Relaxed structures: Sn3PtS5Te3

In Sn3PtS5Te3, one Sn atom in 6 (site 1 of 3) was replaced by Al, In or Bi. All runs used one cell of 24 atoms, in which the atoms and the lattice relaxed.

Sn3PtS5Te3 (Cm), relaxed in rVV10:
{"group": "Cm", "cell": {"a": 24.894, "b": 3.871, "c": 6.697, "beta": 102.41}, "sites": [["Pt", "2a", 0.4395, 0, 0.1196], ["S", "2a", 0.1243, 0.5, 0.2703], ["S", "2a", 0.2486, 0, 0.2332], ["S", "2a", 0.387, 0, 0.7697], ["S", "2a", 0.495, 0.5, 0.0251], ["S", "2a", 0.4958, 0, 0.4684], ["Sn", "2a", 0.1804, 0, 0.4884], ["Sn", "2a", 0.1906, 0.5, 0.0158], ["Sn", "2a", 0.4439, 0.5, 0.6374], ["Te", "2a", 0.1088, 0, 0.7832], ["Te", "2a", 0.263, 0.5, 0.7213], ["Te", "2a", 0.3738, 0.5, 0.2177]]}

Sn3PtS5Te3 (started in Cm), relaxed in HSE06+D3(BJ):
24
Lattice="-1.4336 3.7714 6.286 1.4343 3.7717 -6.286 -12.011 1.8846 -0.1327" pbc="T T T"
S 1.275 3.772 -6.099
Te -1.921 3.772 -4.916
Sn -6.889 5.657 -3.311
Sn -0.835 3.772 -2.261
Te -5.305 3.77 -1.85
S -2.401 1.886 -1.461
Te -9.064 5.657 -1.505
S -2.401 5.657 -1.461
Sn -7.493 3.77 -0.042
Sn -7.493 7.542 -0.042
S -0.159 3.771 0.187
Pt -1.627 1.886 0.77
Pt -1.627 5.657 0.769
S -6.371 1.885 1.321
S -6.371 5.656 1.321
Te -3.355 3.772 1.37
S -9.407 3.771 1.613
S -9.407 7.543 1.613
S -0.781 1.885 3.001
Sn -8.323 5.657 2.975
S -0.781 5.657 3.001
Sn -2.269 3.771 4.025
Te -6.739 3.769 4.436
Te -10.498 5.657 4.781

Al substituting for Sn (site 1 of 3) in Sn3PtS5Te3 (Cm), 1 in 6, relaxed in rVV10:
24
Lattice="-1.4831 3.7708 6.5262 1.4822 3.7711 -6.5266 -12.5842 1.8867 -0.1751" pbc="T T T"
S 1.346 3.772 -6.396
Te -2.003 3.775 -5.123
S -5.345 5.657 -4.948
Al -7.419 5.657 -3.727
Sn -0.838 3.768 -2.396
Te -5.607 3.952 -1.889
Te -5.607 7.359 -1.89
Te -9.368 5.657 -1.753
S -2.493 1.892 -1.535
S -2.476 5.653 -1.534
Sn -7.803 3.795 0.045
Sn -7.8 7.517 0.046
S -0.126 3.773 0.132
Pt -1.675 1.891 0.749
Pt -1.676 5.654 0.75
Te -3.495 3.769 1.397
S -6.697 5.655 1.533
S -9.851 3.74 1.672
S -9.849 7.572 1.672
S -0.775 1.893 3.035
S -0.773 5.652 3.035
Sn -8.811 5.656 3.129
Sn -2.349 3.777 4.125
Te -11.039 5.654 5.023

Al substituting for Sn (site 1 of 3) in Sn3PtS5Te3 (Cm), 1 in 6, relaxed in r2SCAN+D3(BJ):
24
Lattice="-1.3725 3.7061 6.391 1.3726 3.7061 -6.391 -12.6538 1.8526 -0.3995" pbc="T T T"
S 1.204 3.706 -6.218
Te -2.064 3.707 -4.944
Al -7.406 5.559 -3.792
Sn -0.908 3.704 -2.28
Te -5.747 3.83 -2.098
Te -9.407 5.56 -1.889
S -2.506 1.855 -1.429
S -2.5 5.556 -1.427
Sn -7.887 3.722 -0.213
Sn -7.885 7.396 -0.212
S -0.163 3.706 0.175
Pt -1.671 1.854 0.802
Pt -1.671 5.557 0.803
S -6.842 1.854 1.205
S -6.766 5.559 1.196
Te -3.439 3.705 1.442
S -9.812 3.661 1.454
S -9.811 7.458 1.454
Sn -8.761 5.559 2.813
S -0.781 1.855 3.046
S -0.778 5.556 3.046
Sn -2.294 3.708 4.107
Te -7.118 3.583 4.293
Te -10.931 5.558 4.656

Al substituting for Sn (site 1 of 3) in Sn3PtS5Te3 (Cm), 1 in 6, relaxed in HSE06+D3(BJ):
24
Lattice="-1.3627 3.6616 6.3075 1.3619 3.6612 -6.3075 -12.1345 1.8318 -0.299" pbc="T T T"
S 1.238 3.661 -6.117
Te -2.011 3.662 -4.863
Al -7.079 5.493 -3.678
Sn -0.854 3.658 -2.231
Te -5.437 3.778 -2.037
Te -9.05 5.494 -1.799
S -2.448 1.835 -1.398
S -2.44 5.488 -1.395
Sn -7.537 3.68 -0.156
Sn -7.534 7.307 -0.155
S -0.115 3.662 0.193
Pt -1.612 1.833 0.809
Pt -1.612 5.49 0.811
S -6.501 1.833 1.254
S -6.434 5.493 1.257
Te -3.378 3.66 1.438
S -9.472 3.614 1.472
S -9.472 7.372 1.471
Sn -8.455 5.493 2.825
S -0.731 1.835 3.028
S -0.727 5.488 3.029
Sn -2.239 3.664 4.071
Te -6.797 3.547 4.272
Te -10.568 5.492 4.669

In substituting for Sn (site 1 of 3) in Sn3PtS5Te3 (Cm), 1 in 6, relaxed in rVV10:
24
Lattice="-1.5235 3.8206 6.5589 1.5228 3.8204 -6.559 -12.5228 1.9112 -0.0857" pbc="T T T"
S 1.374 3.822 -6.422
Te -1.956 3.82 -5.164
In -7.367 5.731 -3.481
Sn -0.838 3.819 -2.411
Te -5.536 3.847 -1.804
S -2.462 1.909 -1.552
Te -9.44 5.732 -1.503
S -2.466 5.733 -1.548
Sn -7.741 3.826 0.117
S -0.155 3.82 0.136
Sn -7.739 7.636 0.118
Pt -1.685 1.912 0.747
Pt -1.683 5.73 0.751
Te -3.479 3.822 1.392
S -6.68 1.912 1.559
S -6.645 5.73 1.573
S -9.838 3.884 1.662
S -9.836 7.578 1.661
S -0.804 1.911 3.044
S -0.798 5.731 3.045
Sn -8.801 5.73 3.155
Sn -2.362 3.823 4.147
Te -7.059 3.795 4.757
Te -11.002 5.73 5.087

In substituting for Sn (site 1 of 3) in Sn3PtS5Te3 (Cm), 1 in 6, relaxed in r2SCAN+D3(BJ):
24
Lattice="-1.4619 3.7398 6.4243 1.4619 3.7398 -6.4243 -12.6931 1.8697 -0.2405" pbc="T T T"
S 1.283 3.739 -6.284
Te -1.979 3.739 -5.034
In -7.432 5.611 -3.512
Sn -0.879 3.738 -2.341
Te -5.72 3.741 -1.885
Te -9.526 5.611 -1.612
S -2.465 1.868 -1.498
S -2.47 5.61 -1.496
Sn -7.904 3.743 -0.041
Sn -7.904 7.477 -0.04
S -0.184 3.739 0.141
Pt -1.682 1.869 0.755
Pt -1.682 5.609 0.757
S -6.818 1.871 1.328
Te -3.438 3.74 1.387
S -6.796 5.61 1.354
S -9.904 3.796 1.535
S -9.903 7.425 1.535
Sn -8.84 5.61 2.95
S -0.828 1.869 3.019
S -0.824 5.609 3.018
Sn -2.339 3.74 4.082
Te -7.182 3.74 4.539
Te -11.015 5.61 4.815

In substituting for Sn (site 1 of 3) in Sn3PtS5Te3 (Cm), 1 in 6, relaxed in HSE06+D3(BJ):
24
Lattice="-1.4849 3.6902 6.336 1.4854 3.69 -6.3358 -12.1627 1.8441 -0.0716" pbc="T T T"
S 1.348 3.69 -6.192
Te -1.902 3.688 -4.968
In -7.113 5.535 -3.345
Sn -0.809 3.689 -2.312
Te -5.398 3.687 -1.746
S -2.392 1.843 -1.502
S -2.399 5.537 -1.498
Te -9.152 5.536 -1.446
Sn -7.532 3.694 0.096
S -0.145 3.689 0.143
Sn -7.53 7.376 0.097
Pt -1.633 1.845 0.737
Pt -1.63 5.535 0.74
Te -3.385 3.691 1.365
S -6.474 1.846 1.479
S -6.457 5.534 1.508
S -9.563 3.744 1.603
S -9.562 7.326 1.603
S -0.788 1.844 2.977
Sn -8.548 5.534 3.034
S -0.783 5.535 2.979
Sn -2.292 3.691 4.023
Te -6.883 3.693 4.591
Te -10.666 5.534 4.895

Bi substituting for Sn (site 1 of 3) in Sn3PtS5Te3 (Cm), 1 in 6, relaxed in rVV10:
24
Lattice="-1.5489 3.8726 6.5733 1.5484 3.8724 -6.5733 -12.4816 1.9371 -0.0281" pbc="T T T"
S 1.374 3.878 -6.418
Te -1.939 3.867 -5.175
Bi -7.283 5.809 -3.355
Sn -0.849 3.874 -2.405
Te -5.447 3.855 -1.75
S -2.461 1.931 -1.557
S -2.459 5.815 -1.544
Te -9.533 5.812 -1.339
Sn -7.71 3.871 0.123
Sn -7.708 7.748 0.123
S -0.196 3.867 0.159
Pt -1.714 1.935 0.755
Pt -1.702 5.81 0.766
Te -3.483 3.878 1.398
S -6.563 1.938 1.487
S -6.617 5.808 1.571
S -9.822 3.987 1.667
S -9.822 7.631 1.665
S -0.841 1.936 3.055
S -0.833 5.81 3.067
Sn -8.725 5.809 3.191
Sn -2.377 3.872 4.171
Te -6.996 3.891 4.824
Te -10.959 5.808 5.129

Bi substituting for Sn (site 1 of 3) in Sn3PtS5Te3 (Cm), 1 in 6, relaxed in r2SCAN+D3(BJ):
24
Lattice="-1.4285 3.8009 6.4377 1.4285 3.8008 -6.4377 -12.614 1.9003 -0.2869" pbc="T T T"
S 1.221 3.801 -6.245
Te -2.005 3.799 -4.994
Bi -7.342 5.701 -3.518
Sn -0.914 3.802 -2.293
Te -5.614 3.75 -1.968
Te -9.588 5.702 -1.56
S -2.475 1.896 -1.445
S -2.482 5.705 -1.44
Sn -7.855 3.802 -0.165
Sn -7.854 7.601 -0.165
S -0.222 3.8 0.195
Pt -1.698 1.899 0.811
Pt -1.696 5.703 0.815
S -6.689 1.901 1.127
S -6.727 5.701 1.205
Te -3.427 3.802 1.442
S -9.837 3.916 1.445
S -9.837 7.487 1.444
Sn -8.688 5.701 2.876
S -0.841 1.898 3.072
S -0.838 5.703 3.075
Sn -2.328 3.8 4.146
Te -7.042 3.852 4.47
Te -10.889 5.701 4.745

Bi substituting for Sn (site 1 of 3) in Sn3PtS5Te3 (Cm), 1 in 6, relaxed in HSE06+D3(BJ):
24
Lattice="-1.49 3.7525 6.3349 1.4901 3.752 -6.3346 -12.0961 1.876 -0.0475" pbc="T T T"
S 1.325 3.755 -6.154
Te -1.901 3.748 -4.954
Bi -7.039 5.628 -3.257
Sn -0.831 3.754 -2.285
Te -5.296 3.71 -1.743
S -2.394 1.87 -1.486
S -2.396 5.635 -1.474
Te -9.222 5.63 -1.309
Sn -7.483 3.747 0.053
Sn -7.482 7.51 0.053
S -0.187 3.749 0.182
Pt -1.657 1.874 0.762
Pt -1.647 5.631 0.772
S -6.363 1.877 1.376
Te -3.382 3.756 1.381
S -6.402 5.627 1.439
S -9.515 3.865 1.575
S -9.515 7.392 1.573
S -0.819 1.873 3.003
Sn -8.419 5.628 3.031
S -0.812 5.632 3.014
Sn -2.298 3.751 4.053
Te -6.787 3.793 4.591
Te -10.577 5.629 4.882
